Relaxed structures: Pb4F7I

One point defect at a time was put into Pb4F7I: F vacancy (11-fold site); Pb vacancy (4-fold site). The perfect cell has 24 atoms. Its lattice was held, and the atoms relaxed.

Pb4F7I (Cmcm), relaxed in r2SCAN (our DFT code):
{"group": "Cmcm", "cell": {"a": 6.094, "b": 24.966, "c": 6.017}, "sites": [["F", "4c", 0, 0.0613, 0.25], ["F", "8e", 0.2256, 0.5, 0], ["F", "16h", 0.2326, 0.3795, 0.0196], ["I", "4c", 0, 0.2502, 0.75], ["Pb", "4c", 0, 0.0464, 0.75], ["Pb", "4c", 0, 0.152, 0.25], ["Pb", "4c", 0, 0.3263, 0.25], ["Pb", "4c", 0, 0.4414, 0.75]]}

Pb4F7I (Cmcm), relaxed in PBEsol (our DFT code):
{"group": "Cmcm", "cell": {"a": 6.054, "b": 24.724, "c": 5.974}, "sites": [["F", "4c", 0, 0.062, 0.75], ["F", "8e", 0.2257, 0.5, 0], ["F", "16h", 0.2324, 0.3782, 0.5196], ["I", "4c", 0, 0.25, 0.25], ["Pb", "4c", 0, 0.0469, 0.25], ["Pb", "4c", 0, 0.1538, 0.75], ["Pb", "4c", 0, 0.324, 0.75], ["Pb", "4c", 0, 0.4405, 0.25]]}

Pb4F7I (Cmcm), relaxed in r2SCAN+rVV10 (our DFT code):
{"group": "Cmcm", "cell": {"a": 6.046, "b": 24.602, "c": 5.995}, "sites": [["F", "4c", 0, 0.0618, 0.25], ["F", "8e", 0.2248, 0.5, 0], ["F", "16h", 0.2341, 0.3788, 0.0213], ["I", "4c", 0, 0.2506, 0.75], ["Pb", "4c", 0, 0.0476, 0.75], ["Pb", "4c", 0, 0.1537, 0.25], ["Pb", "4c", 0, 0.3248, 0.25], ["Pb", "4c", 0, 0.4411, 0.75]]}

Pb4F7I (Cmcm), relaxed in optB88-vdW (SIESTA):
{"group": "Cmcm", "cell": {"a": 6.142, "b": 25.121, "c": 6.067}, "sites": [["F", "4c", 0, 0.0612, 0.25], ["F", "8e", 0.2245, 0.5, 0], ["F", "16h", 0.2344, 0.3792, 0.0208], ["I", "4c", 0, 0.2503, 0.75], ["Pb", "4c", 0, 0.0479, 0.75], ["Pb", "4c", 0, 0.1535, 0.25], ["Pb", "4c", 0, 0.325, 0.25], ["Pb", "4c", 0, 0.4416, 0.75]]}

A neutral F vacancy (11-fold site) in Pb4F7I (Cmcm), 24-atom cell, spin-polarized, relaxed in r2SCAN (our DFT code):
23
Lattice="0 0 -6.0169 -6.0945 0 0 -3.0472 12.483 0" pbc="T T T"
F -1.615 2.937 -5.836
F -4.441 3.092 -5.84
F -2.842 10.958 -4.675
Pb -6.383 11.141 -4.667
Pb -3.09 8.678 -4.564
Pb -6.249 1.235 -4.489
I -6.036 6.254 -4.535
Pb -3.021 4.32 -4.43
F -1.52 2.937 -3.125
F -4.46 0 -3.008
F -1.629 0 -3.008
F -4.46 3.056 -3.048
F -7.507 9.427 -2.969
F -4.567 9.546 -2.892
Pb -6.068 8.163 -1.587
Pb -6.137 3.805 -1.452
I -2.989 6.229 -1.482
Pb -3.202 11.248 -1.528
Pb -3.335 1.342 -1.35
F -5.889 1.525 -1.342
F -7.488 9.391 -0.177
F -4.662 9.546 -0.181
F -1.593 0 0

A neutral F vacancy (11-fold site) in Pb4F7I (Cmcm), 24-atom cell, spin-polarized, relaxed in PBEsol (our DFT code):
23
Lattice="0 0 -5.9738 -6.0543 0 0 -3.0271 12.3618 0" pbc="T T T"
F -1.606 2.958 -5.802
F -4.404 3.09 -5.801
F -2.836 10.857 -4.691
Pb -6.289 10.971 -4.572
Pb -6.16 1.19 -4.518
I -6 6.18 -4.508
Pb -3.068 8.553 -4.532
Pb -2.991 4.33 -4.397
F -1.557 2.941 -3.057
F -4.442 0 -2.987
F -1.63 0 -2.987
F -4.434 3.034 -3.025
F -7.461 9.328 -2.949
F -4.584 9.42 -2.917
Pb -6.018 8.032 -1.577
I -2.973 6.182 -1.466
Pb -3.133 11.172 -1.456
Pb -3.262 1.391 -1.402
Pb -6.095 3.809 -1.442
F -5.863 1.505 -1.283
F -7.431 9.272 -0.173
F -4.634 9.404 -0.172
F -1.659 0 0

A neutral F vacancy (11-fold site) in Pb4F7I (Cmcm), 24-atom cell, spin-polarized, relaxed in r2SCAN+rVV10 (our DFT code):
23
Lattice="0 0 -5.9954 -6.0462 0 0 -3.0231 12.301 0" pbc="T T T"
F -1.605 2.918 -5.825
F -4.421 3.058 -5.824
F -2.841 10.799 -4.641
Pb -6.286 10.962 -4.635
Pb -6.156 1.217 -4.481
I -6.008 6.167 -4.519
Pb -3.063 8.522 -4.534
Pb -2.997 4.286 -4.424
F -1.528 2.905 -3.115
F -4.436 3.007 -3.062
F -4.414 0 -2.998
F -1.625 0 -2.998
F -7.459 9.294 -2.934
F -4.551 9.396 -2.881
Pb -6.02 8.015 -1.571
Pb -6.086 3.779 -1.461
I -2.985 6.134 -1.476
Pb -3.132 11.084 -1.514
Pb -3.263 1.339 -1.36
F -5.864 1.502 -1.355
F -7.444 9.243 -0.171
F -4.628 9.383 -0.17
F -1.587 0 0

A neutral F vacancy (11-fold site) in Pb4F7I (Cmcm), 24-atom cell, spin-polarized, relaxed in optB88-vdW (SIESTA):
23
Lattice="0 0 -6.0669 -6.1418 0 0 -3.0709 12.5606 0" pbc="T T T"
F -1.642 2.99 -5.901
F -4.489 3.099 -5.876
F -2.887 11.076 -4.784
Pb -6.203 1.229 -4.583
I -6.108 6.289 -4.579
Pb -3.097 8.712 -4.605
Pb -6.311 11.17 -4.634
Pb -3.042 4.373 -4.464
F -4.535 3.036 -3.096
F -1.583 2.966 -3.103
F -4.508 0 -3.033
F -1.674 0 -3.033
F -7.606 9.524 -2.971
F -4.654 9.595 -2.964
Pb -6.113 8.188 -1.603
Pb -6.168 3.848 -1.462
I -3.037 6.272 -1.488
Pb -3.132 11.332 -1.484
Pb -3.24 1.39 -1.433
F -5.958 1.484 -1.283
F -7.56 9.461 -0.191
F -4.713 9.571 -0.166
F -1.693 0 0

A neutral Pb vacancy (4-fold site) in Pb4F7I (Cmcm), 24-atom cell, spin-polarized, relaxed in r2SCAN (our DFT code):
23
Lattice="0 0 -6.0169 -6.0945 0 0 -3.0472 12.483 0" pbc="T T T"
F -4.399 0.05 -6.01
F -1.696 0.05 -6.01
F -4.654 3.021 -6.011
F -1.441 3.021 -6.011
Pb -6.094 1.483 -4.513
I -6.094 5.922 -4.513
Pb -3.047 8.719 -4.513
F -3.047 10.894 -4.513
Pb -6.094 11.151 -4.513
F -4.399 0.05 -3.015
F -1.696 0.05 -3.015
F -4.654 3.021 -3.014
F -1.441 3.021 -3.014
F -7.481 9.394 -2.892
F -4.708 9.394 -2.892
F -6.094 1.445 -1.504
Pb -3.047 1.573 -1.504
Pb -6.094 3.744 -1.504
I -3.047 5.917 -1.504
Pb -6.094 8.199 -1.504
Pb -3.047 11.531 -1.504
F -7.481 9.394 -0.116
F -4.708 9.394 -0.116

A neutral Pb vacancy (4-fold site) in Pb4F7I (Cmcm), 24-atom cell, spin-polarized, relaxed in PBEsol (our DFT code):
23
Lattice="0 0 -5.9738 -6.0543 0 0 -3.0271 12.3618 0" pbc="T T T"
F -4.374 0.057 -5.958
F -1.68 0.057 -5.958
F -4.612 3.046 -5.966
F -1.443 3.046 -5.966
Pb -6.054 1.482 -4.48
I -6.054 5.878 -4.48
Pb -3.027 8.567 -4.48
F -3.027 10.756 -4.48
Pb -6.054 11.006 -4.48
F -4.374 0.057 -3.002
F -1.68 0.057 -3.002
F -4.612 3.046 -2.995
F -1.443 3.046 -2.995
F -7.427 9.257 -2.872
F -4.682 9.257 -2.872
F -6.054 1.463 -1.493
Pb -3.027 1.586 -1.493
Pb -6.054 3.776 -1.493
I -3.027 5.86 -1.493
Pb -6.054 8.039 -1.493
Pb -3.027 11.416 -1.493
F -7.427 9.257 -0.114
F -4.682 9.257 -0.114

A neutral Pb vacancy (4-fold site) in Pb4F7I (Cmcm), 24-atom cell, spin-polarized, relaxed in r2SCAN+rVV10 (our DFT code):
23
Lattice="0 0 -5.9954 -6.0462 0 0 -3.0231 12.301 0" pbc="T T T"
F -4.369 0.05 -5.984
F -1.678 0.05 -5.984
F -4.614 3.025 -5.992
F -1.433 3.025 -5.992
Pb -6.046 1.447 -4.497
I -6.046 5.863 -4.497
Pb -3.023 8.531 -4.497
F -3.023 10.72 -4.497
Pb -6.046 10.957 -4.497
F -4.369 0.05 -3.009
F -1.678 0.05 -3.009
F -4.614 3.025 -3.001
F -1.433 3.025 -3.001
F -7.429 9.238 -2.871
F -4.664 9.238 -2.871
F -6.046 1.451 -1.499
Pb -3.023 1.568 -1.499
Pb -6.046 3.738 -1.499
I -3.023 5.814 -1.499
Pb -6.046 8.02 -1.499
Pb -3.023 11.318 -1.499
F -7.429 9.238 -0.126
F -4.664 9.238 -0.126

A neutral Pb vacancy (4-fold site) in Pb4F7I (Cmcm), 24-atom cell, spin-polarized, relaxed in optB88-vdW (SIESTA):
23
Lattice="0 0 -6.0669 -6.1418 0 0 -3.0709 12.5606 0" pbc="T T T"
F -4.447 0.045 -6.055
F -1.695 0.045 -6.055
F -4.635 3.082 -6.03
F -1.507 3.082 -6.03
Pb -6.142 1.446 -4.55
I -6.142 5.975 -4.55
Pb -3.071 8.715 -4.55
F -3.071 10.964 -4.55
Pb -6.142 11.196 -4.55
F -4.635 3.082 -3.07
F -1.507 3.082 -3.07
F -4.447 0.045 -3.045
F -1.695 0.045 -3.045
F -7.557 9.458 -2.912
F -4.727 9.458 -2.912
F -6.142 1.466 -1.517
Pb -3.071 1.602 -1.517
Pb -6.142 3.775 -1.517
I -3.071 5.988 -1.517
Pb -6.142 8.203 -1.517
Pb -3.071 11.515 -1.517
F -7.557 9.458 -0.122
F -4.727 9.458 -0.122
